Relaxed structures: TiSn2S2Se4

Sheets with different numbers of layers were taken from layered TiSn2S2Se4, stacked as in the bulk. Each sheet stands free in vacuum, and its atoms and in-plane lattice relaxed.

TiSn2S2Se4 (C2/m), relaxed in HSE06+D3 (VASP):
{"group": "C2/m", "cell": {"a": 13.892, "b": 3.668, "c": 9.016, "beta": 107.08}, "sites": [["S", "4i", 0.201, 0, 0.632], ["Se", "4i", 0.023, 0.5, 0.2963], ["Se", "4i", 0.1334, 0, 0.0238], ["Sn", "4i", 0.1665, 0, 0.3337], ["Ti", "2b", 0, 0.5, 0]]}

TiSn2S2Se4 (C2/m), relaxed in rVV10 (our DFT code):
{"group": "C2/m", "cell": {"a": 13.536, "b": 3.728, "c": 8.995, "beta": 102.6}, "sites": [["S", "4i", 0.1927, 0, 0.6362], ["Se", "4i", 0.0162, 0.5, 0.2957], ["Se", "4i", 0.1378, 0, 0.0159], ["Sn", "4i", 0.169, 0, 0.3324], ["Ti", "2b", 0, 0.5, 0]]}

A sheet of TiSn2S2Se4 (C2/m), 1 layer, relaxed in HSE06+D3 (VASP):
9
Lattice="9.8044 -0.0397 0 -0.6718 3.6066 0 0 0 16.1282" pbc="T T F"
Se 7.427 1.383 6.502
Se 0.969 0.18 6.553
S 3.848 2.583 6.631
Sn 3.162 0.589 8.072
Ti -0.336 1.803 8.064
Sn 5.97 2.978 8.057
S 5.284 0.984 9.497
Se 1.706 2.184 9.626
Se 8.164 3.386 9.576

A sheet of TiSn2S2Se4 (C2/m), 1 layer, relaxed in rVV10 (our DFT code):
9
Lattice="10.1186 0.0091 0 -0.6752 3.6253 0 0 0 16.1282" pbc="T T F"
Se 0.991 0.185 6.501
Se 7.732 1.44 6.489
S 4.031 2.626 6.562
Sn 3.275 0.61 8.016
Ti -0.338 1.813 8.064
Sn 6.168 3.024 8.112
S 5.413 1.008 9.566
Se 1.711 2.194 9.64
Se 8.452 3.45 9.627

A sheet of TiSn2S2Se4 (C2/m), 1 layer, relaxed in r2SCAN+D3(BJ) (our DFT code):
9
Lattice="9.8418 -0.0379 0 -0.6736 3.6166 0 0 0 16.1282" pbc="T T F"
Se 7.454 1.388 6.494
Se 0.977 0.182 6.551
S 3.864 2.591 6.62
Sn 3.175 0.591 8.072
Ti -0.337 1.808 8.064
Sn 5.993 2.987 8.057
S 5.304 0.988 9.508
Se 1.715 2.19 9.634
Se 8.191 3.397 9.577

A sheet of TiSn2S2Se4 (C2/m), 2 layers, relaxed in HSE06+D3 (VASP):
18
Lattice="9.8027 -0.0395 0 -0.6716 3.6056 0 0 0 22.0631" pbc="T T F"
Se 7.43 1.384 6.33
Se 0.957 0.178 6.383
S 3.843 2.581 6.445
Sn 3.152 0.587 7.881
Ti -0.334 1.803 7.916
Sn 5.964 2.976 7.869
S 5.277 0.983 9.309
Se 8.154 3.384 9.407
Se 1.711 2.184 9.45
Se 4.01 2.612 12.613
Se 7.37 1.373 12.656
S 1.116 0.208 12.754
Ti 6.056 2.993 14.147
Sn 3.241 0.604 14.182
Sn -0.243 1.82 14.194
S 1.879 2.215 15.618
Se 5.436 1.012 15.68
Se 8.094 3.373 15.733

A sheet of TiSn2S2Se4 (C2/m), 2 layers, relaxed in rVV10 (our DFT code):
18
Lattice="10.1331 0.0081 0 -0.6766 3.6325 0 0 0 22.0631" pbc="T T F"
Se 7.823 1.457 6.442
Se 0.984 0.183 6.477
S 4.059 2.635 6.455
Sn 3.279 0.611 7.896
Sn 6.185 3.031 7.993
Ti -0.307 1.822 8.132
S 5.44 1.013 9.458
Se 1.784 2.212 9.583
Se 8.467 3.456 9.602
Se 7.603 1.416 12.461
Se 4.154 2.653 12.48
S 1.174 0.219 12.605
Ti 6.244 3.042 13.931
Sn -0.248 1.833 14.07
Sn 3.335 0.621 14.167
Se 5.63 1.049 15.586
S 1.879 2.229 15.608
Se 8.248 3.416 15.622

A sheet of TiSn2S2Se4 (C2/m), 2 layers, relaxed in r2SCAN+D3(BJ) (our DFT code):
18
Lattice="9.8437 -0.0374 0 -0.6736 3.6163 0 0 0 22.0631" pbc="T T F"
Se 7.472 1.392 6.423
Se 0.963 0.179 6.484
S 3.863 2.59 6.52
Sn 3.164 0.589 7.962
Ti -0.325 1.81 8.041
Sn 5.989 2.986 7.953
S 5.299 0.987 9.408
Se 8.183 3.395 9.513
Se 1.731 2.193 9.554
Se 7.407 1.38 12.55
Se 4.015 2.619 12.509
S 1.121 0.209 12.656
Ti 6.072 3.002 14.022
Sn 3.256 0.606 14.101
Sn -0.243 1.826 14.11
S 1.883 2.222 15.543
Se 5.457 1.016 15.579
Se 8.117 3.383 15.64
